Computed properties of NiAg2Zn3 (P4/mmm)

NiAg2Zn3 was built from NiAu2Zn3 (P4/mmm) by replacing Au by Ag.

The geometry is from r2SCAN (our DFT code, 500 eV cutoff) under symmetry constraints. Values from the hybrid HSE06 (our DFT code) follow a separate relaxation.

Computing times, on virtual CPUs of a shared AMD EPYC server
Method | k-points | One run
r2SCAN (our DFT code) | 12×12×4 | 46 s on 1 CPU
r2SCAN+SOC (our DFT code) | 12×12×4 | 54 s on 2 CPUs
HSE06 (our DFT code) | 10×10×3 | 35 s on 4 CPUs
PBEsol+DMFT (w2dynamics) | 16×16×4 | not given
One run is the wall time to compute the 6-atom cell from scratch, at fixed geometry with those k-points, plus any analysis of its bands, orbitals and charges, which differs between methods. DMFT's k-points and times are for primitive cells, which can have fewer atoms, and one run covers its bands and all the iterations of its loop.

In a related crystal, the Drude plasma energy (mean over directions) still moved with a finer grid through the Fermi surface. The properties listed below are for a state with no moment on Ni. The plasma energy is the unscreened one, from the bands' slopes on the Fermi surface, which was sampled on a fine grid of its own, and not on the k-mesh. It is not the plasmon's energy, which is shifted by transitions between bands. Among metals that have been measured, Drude fits to optical data mostly come within 10% of such values for simple and noble metals. They are up to about 40% lower for transition metals and their compounds, and lower still for strongly correlated ones. The mean over directions is a root mean square. The product ρλ of resistivity and mean free path follows from the Fermi surface alone, which was sampled on a fine grid of its own, and not on the k-mesh. It assumes one mean free path λ for all electrons, and gives neither ρ nor λ by itself. The smaller it is, the less resistivity a thin film's or wire's surfaces add. As a guide to real films it is rough: among metals that have been measured, fits to resistivity against thickness match it for some, and are larger for most, at times tenfold. The mean over directions is a harmonic one. HSE06 tends to make a metal's bands too wide and its moments too large, so a GGA is often nearer to measurement.

The crystal is tetragonal (P4/mmm). Its primitive cell in POSCAR format:
NiAg2Zn3
1.0
2.8764 0 0
0 2.8764 0
0 0 10.3096
Ni Zn Ag
1 3 2
Direct
0 0 0
0.5 0.5 0.5
0.5 0.5 0.1362
0.5 0.5 0.8638
0 0 0.3182
0 0 0.6818

At 0 K, PBEsol in the program VASP finds no imaginary vibration at the zone centre.

Property | Method and value
Formation energy (eV/atom) | r2SCAN gives −0.097, HSE06 gives −0.114
Volume per atom (Å³) | r2SCAN gives 14.22, HSE06 gives 14.67
Drude plasma energy (mean over directions), in eV | r2SCAN gives 7.79
Resistivity times mean free path, ρλ (mean over directions), in 10⁻¹⁶ Ω m² | r2SCAN gives 8.14

It has no band gap in r2SCAN. It has none in HSE06 either. Dynamical mean-field theory (PBEsol+DMFT in w2dynamics; U = 8.5 eV and J = 0.93 eV on Ni d) describes the paramagnet at 600 K. Such results depend on U and J. The paramagnet is a Fermi liquid. It has a mass enhancement of 1.1 and no large unscreened d moment.